Relaxed structures: MgZnSiO4

One point defect at a time was put into MgZnSiO4: Mg vacancy (site 1 of 2); Zn-on-Mg antisite (site 1 of 2); Si vacancy. The perfect cell has 28 atoms. Its lattice was held, and the atoms relaxed.

MgZnSiO4 (C2/m), relaxed in r2SCAN:
{"group": "C2/m", "cell": {"a": 10.321, "b": 5.947, "c": 4.82, "beta": 90.08}, "sites": [["Mg", "2a", 0, 0, 0], ["Mg", "2d", 0, 0.5, 0.5], ["O", "4i", 0.1638, 0.5, 0.738], ["O", "4i", 0.1874, 0, 0.7856], ["O", "8j", 0.0929, 0.2831, 0.2212], ["Si", "4i", 0.1662, 0.5, 0.0739], ["Zn", "4f", 0.25, 0.25, 0.5]]}

MgZnSiO4 (C2/m), relaxed in PBEsol:
{"group": "C2/m", "cell": {"a": 10.333, "b": 5.945, "c": 4.827, "beta": 90.18}, "sites": [["Mg", "2a", 0, 0, 0], ["Mg", "2d", 0, 0.5, 0.5], ["O", "4i", 0.164, 0.5, 0.7362], ["O", "4i", 0.1865, 0, 0.7847], ["O", "8j", 0.0927, 0.282, 0.2209], ["Si", "4i", 0.1665, 0.5, 0.0736], ["Zn", "4f", 0.25, 0.25, 0.5]]}

MgZnSiO4 (C2/m), relaxed in r2SCAN+D3(BJ):
{"group": "C2/m", "cell": {"a": 10.27, "b": 5.914, "c": 4.81, "beta": 90.07}, "sites": [["Mg", "2a", 0, 0, 0], ["Mg", "2d", 0, 0.5, 0.5], ["O", "4i", 0.1637, 0.5, 0.7376], ["O", "4i", 0.1869, 0, 0.7858], ["O", "8j", 0.0925, 0.2822, 0.2213], ["Si", "4i", 0.1661, 0.5, 0.0737], ["Zn", "4f", 0.25, 0.25, 0.5]]}

A neutral Mg vacancy (site 1 of 2) in MgZnSiO4 (C2/m), 28-atom cell, spin-polarized, relaxed in r2SCAN:
{"group": "C2/m", "cell": {"a": 10.321, "b": 5.947, "c": 9.64, "beta": 90.08}, "sites": [["Mg", "2b", 0, 0.5, 0], ["Mg", "4i", 0.0002, 0, 0.7468], ["O", "4i", 0.1622, 0.5, 0.1184], ["O", "4i", 0.1775, 0.5, 0.6185], ["O", "4i", 0.1884, 0, 0.1326], ["O", "4i", 0.192, 0, 0.641], ["O", "8j", 0.094, 0.2833, 0.8571], ["O", "8j", 0.0982, 0.2698, 0.3512], ["Si", "4i", 0.1602, 0.5, 0.2879], ["Si", "4i", 0.169, 0.5, 0.7839], ["Zn", "4e", 0.25, 0.25, 0], ["Zn", "4f", 0.25, 0.25, 0.5]]}

A neutral Mg vacancy (site 1 of 2) in MgZnSiO4 (C2/m), 28-atom cell, spin-polarized, relaxed in PBEsol:
{"group": "C2/m", "cell": {"a": 10.333, "b": 5.945, "c": 9.654, "beta": 90.18}, "sites": [["Mg", "2b", 0, 0.5, 0], ["Mg", "4i", 0.0004, 0, 0.7455], ["O", "4i", 0.1628, 0.5, 0.1172], ["O", "4i", 0.1758, 0.5, 0.6167], ["O", "4i", 0.1879, 0, 0.1322], ["O", "4i", 0.1903, 0, 0.6405], ["O", "8j", 0.0939, 0.2822, 0.8569], ["O", "8j", 0.0994, 0.2679, 0.3503], ["Si", "4i", 0.1611, 0.5, 0.2877], ["Si", "4i", 0.1692, 0.5, 0.7831], ["Zn", "4e", 0.25, 0.25, 0], ["Zn", "4f", 0.25, 0.25, 0.5]]}

A neutral Mg vacancy (site 1 of 2) in MgZnSiO4 (C2/m), 28-atom cell, spin-polarized, relaxed in r2SCAN+D3(BJ):
{"group": "C2/m", "cell": {"a": 10.27, "b": 5.914, "c": 9.62, "beta": 90.07}, "sites": [["Mg", "2b", 0, 0.5, 0], ["Mg", "4i", 0.0004, 0, 0.7469], ["O", "4i", 0.1621, 0.5, 0.1186], ["O", "4i", 0.1763, 0.5, 0.6181], ["O", "4i", 0.1879, 0, 0.1331], ["O", "4i", 0.1915, 0, 0.641], ["O", "8j", 0.0936, 0.2823, 0.8573], ["O", "8j", 0.0977, 0.2689, 0.352], ["Si", "4i", 0.1598, 0.5, 0.2882], ["Si", "4i", 0.1688, 0.5, 0.7837], ["Zn", "4e", 0.25, 0.25, 0], ["Zn", "4f", 0.25, 0.25, 0.5]]}

A neutral Zn-on-Mg antisite (site 1 of 2) in MgZnSiO4 (C2/m), 28-atom cell, relaxed in r2SCAN:
{"group": "C2/m", "cell": {"a": 10.321, "b": 5.947, "c": 9.64, "beta": 90.08}, "sites": [["Mg", "2b", 0, 0.5, 0], ["Mg", "4i", 0.0007, 0, 0.7504], ["O", "4i", 0.1639, 0.5, 0.1186], ["O", "4i", 0.1664, 0.5, 0.6194], ["O", "4i", 0.1872, 0, 0.1417], ["O", "4i", 0.1877, 0, 0.6427], ["O", "8j", 0.093, 0.2832, 0.8605], ["O", "8j", 0.0935, 0.2808, 0.3584], ["Si", "4i", 0.1661, 0.5, 0.2865], ["Si", "4i", 0.1666, 0.5, 0.7875], ["Zn", "2d", 0, 0.5, 0.5], ["Zn", "4e", 0.25, 0.25, 0], ["Zn", "4f", 0.25, 0.25, 0.5]]}

A neutral Zn-on-Mg antisite (site 1 of 2) in MgZnSiO4 (C2/m), 28-atom cell, relaxed in PBEsol:
{"group": "C2/m", "cell": {"a": 10.333, "b": 5.945, "c": 9.654, "beta": 90.18}, "sites": [["Mg", "2b", 0, 0.5, 0], ["Mg", "4i", 0.001, 0, 0.7502], ["O", "4i", 0.164, 0.5, 0.1179], ["O", "4i", 0.1665, 0.5, 0.6183], ["O", "4i", 0.1863, 0, 0.1415], ["O", "4i", 0.1871, 0, 0.6422], ["O", "8j", 0.0928, 0.282, 0.8603], ["O", "8j", 0.0931, 0.2795, 0.3586], ["Si", "4i", 0.166, 0.5, 0.2866], ["Si", "4i", 0.1668, 0.5, 0.7873], ["Zn", "2d", 0, 0.5, 0.5], ["Zn", "4e", 0.25, 0.25, 0], ["Zn", "4f", 0.25, 0.25, 0.5]]}

A neutral Zn-on-Mg antisite (site 1 of 2) in MgZnSiO4 (C2/m), 28-atom cell, relaxed in r2SCAN+D3(BJ):
{"group": "C2/m", "cell": {"a": 10.27, "b": 5.914, "c": 9.62, "beta": 90.07}, "sites": [["Mg", "2b", 0, 0.5, 0], ["Mg", "4i", 0.0007, 0, 0.7505], ["O", "4i", 0.1639, 0.5, 0.1184], ["O", "4i", 0.1664, 0.5, 0.6193], ["O", "4i", 0.1867, 0, 0.1418], ["O", "4i", 0.1872, 0, 0.6428], ["O", "8j", 0.0925, 0.2822, 0.8605], ["O", "8j", 0.0932, 0.2798, 0.3584], ["Si", "4i", 0.166, 0.5, 0.2864], ["Si", "4i", 0.1665, 0.5, 0.7874], ["Zn", "2d", 0, 0.5, 0.5], ["Zn", "4e", 0.25, 0.25, 0], ["Zn", "4f", 0.25, 0.25, 0.5]]}

A neutral Si vacancy in MgZnSiO4 (C2/m), 28-atom cell, spin-polarized, relaxed in r2SCAN:
27
Lattice="0 -5.9473 0 -5.1605 2.9737 0.0038 0.007 0 -9.6398" pbc="T T T"
Mg -5.139 -2.974 -9.573
Si -3.416 0 -9.257
O -4.186 -1.288 -8.568
O -1.914 0 -8.576
O -4.186 1.288 -8.568
O -1.679 -2.974 -8.354
Mg -0.001 -2.974 -7.199
Zn -2.541 -4.433 -7.121
Zn -2.541 -1.514 -7.121
O -0.821 -4.509 -6.105
O -3.51 -2.974 -6.125
O -0.821 -1.439 -6.105
O -3.471 0 -6.06
Mg -5.155 -2.974 -4.763
Si -3.446 0 -4.454
O -1.93 0 -3.768
O -4.197 -1.296 -3.743
O -4.197 1.296 -3.743
O -1.742 -2.974 -3.446
Zn -2.578 -4.433 -2.412
Mg -0.015 -2.974 -2.406
Zn -2.578 -1.514 -2.412
O -3.441 0 -1.261
O -0.973 -4.264 -1.048
O -3.248 -2.974 -0.99
O -0.973 -1.683 -1.048
Si -1.733 -2.974 -0.324

A neutral Si vacancy in MgZnSiO4 (C2/m), 28-atom cell, spin-polarized, relaxed in PBEsol:
27
Lattice="0 -5.9453 0 -5.1664 2.9726 0.008 0.0149 0 -9.6537" pbc="T T T"
Mg -5.122 -2.973 -9.567
Si -3.394 0 -9.276
O -4.156 -1.295 -8.587
O -4.156 1.295 -8.587
O -1.903 0 -8.542
O -1.67 -2.973 -8.362
Mg -0.02 -2.973 -7.18
Zn -2.542 -4.415 -7.102
Zn -2.542 -1.53 -7.102
O -3.522 -2.973 -6.187
O -0.848 -4.505 -6.124
O -0.848 -1.44 -6.124
O -3.48 0 -6.08
Mg -0.01 0 -4.856
Si -3.464 0 -4.46
O -4.224 -1.299 -3.753
O -1.944 0 -3.76
O -4.224 1.299 -3.753
O -1.762 -2.973 -3.382
Zn -2.573 -4.438 -2.427
Mg -0.009 -2.973 -2.416
Zn -2.573 -1.507 -2.427
O -3.416 0 -1.275
O -0.944 -4.279 -1.017
O -3.234 -2.973 -1.006
O -0.944 -1.667 -1.017
Si -1.711 -2.973 -0.323

A neutral Si vacancy in MgZnSiO4 (C2/m), 28-atom cell, spin-polarized, relaxed in r2SCAN+D3(BJ):
27
Lattice="0 -5.9142 0 -5.1348 2.9571 0.0033 0.006 0 -9.6201" pbc="T T T"
Mg -5.116 -2.957 -9.558
Si -3.4 0 -9.24
O -1.9 0 -8.557
O -4.169 -1.286 -8.55
O -4.169 1.286 -8.55
O -1.671 -2.957 -8.336
Mg -0.003 -2.957 -7.182
Zn -2.529 -4.407 -7.105
Zn -2.529 -1.507 -7.105
O -0.817 -4.483 -6.085
O -3.496 -2.957 -6.105
O -0.817 -1.431 -6.085
O -3.455 0 -6.05
Mg 0.003 0 -4.749
Si -3.432 0 -4.447
O -1.918 0 -3.76
O -4.182 -1.294 -3.735
O -4.182 1.294 -3.735
O -1.732 -2.957 -3.456
Zn -2.563 -4.407 -2.412
Mg -0.016 -2.957 -2.403
Zn -2.563 -1.507 -2.412
O -3.423 0 -1.261
O -0.962 -4.246 -1.047
O -3.234 -2.957 -0.992
O -0.962 -1.668 -1.047
Si -1.722 -2.957 -0.324
